Crystal record: ScGa3C3 (P63/mmc)

This crystal was built from ScAl3C3 (P63/mmc) by replacing Al by Ga.

Method
We optimised the atoms and lattice with plane-wave PBE, keeping the symmetry. We then ran the hybrid HSE06 on the result. For comparison we relaxed it with the machine-learned potential PET-OMat-S.

Computing times, on virtual CPUs of a shared Intel Xeon (Granite Rapids) server
Method | k-points | One run
PBE | 8×8×2 | 41 s on 1 CPU
HSE06 | 5×5×1 | 2.9 min on 1 CPU
PET-OMat-S | n/a | under 1 s on 1 CPU
One run is the wall time to compute the 14-atom cell from scratch, at fixed geometry with those k-points, plus any analysis of its bands, orbitals and charges, which differs between methods.

The HSE06 k-mesh misses a band edge, which was reached by a step of 0.11 eV along the PBE bands. The formation energy's elemental references include diamond-cubic C.

Structure
data_ScGa3C3
_symmetry_space_group_name_H-M 'P63/mmc'
_symmetry_Int_Tables_number 194
_cell_length_a 3.391
_cell_length_b 3.391
_cell_length_c 17.327
_cell_angle_alpha 90
_cell_angle_beta 90
_cell_angle_gamma 120
loop_
_atom_site_label
_atom_site_fract_x
_atom_site_fract_y
_atom_site_fract_z
C1 0.3333 0.6667 0.25
C2 0.6667 0.3333 0.0813
Ga1 0.3333 0.6667 0.1244
Ga2 0.6667 0.3333 0.25
Sc1 0 0 0

Sc has 6 C at 2.41 Å.

Properties
Property | Method and value
Band gap (eV) | PBE gives 0.40, HSE06 gives 1.10
Formation energy (eV/atom) | PBE gives 0.064, PET-OMat-S gives 0.077
Volume per atom (Å³) | PBE gives 12.33, PET-OMat-S gives 12.30
Bulk modulus (GPa) | PBE gives 150, PET-OMat-S gives 143
Shear modulus (GPa) | PBE gives 118, PET-OMat-S gives 111
Highest TO phonon at Γ (cm⁻¹) | PBE gives 675, PET-OMat-S gives 658

In PBE the gap is indirect; the valence edge is mainly C p; the conduction edge is mainly Sc d.

Stability
At 0 K, PBE finds no imaginary vibration at the zone centre. In PBE it is unstable against its elements.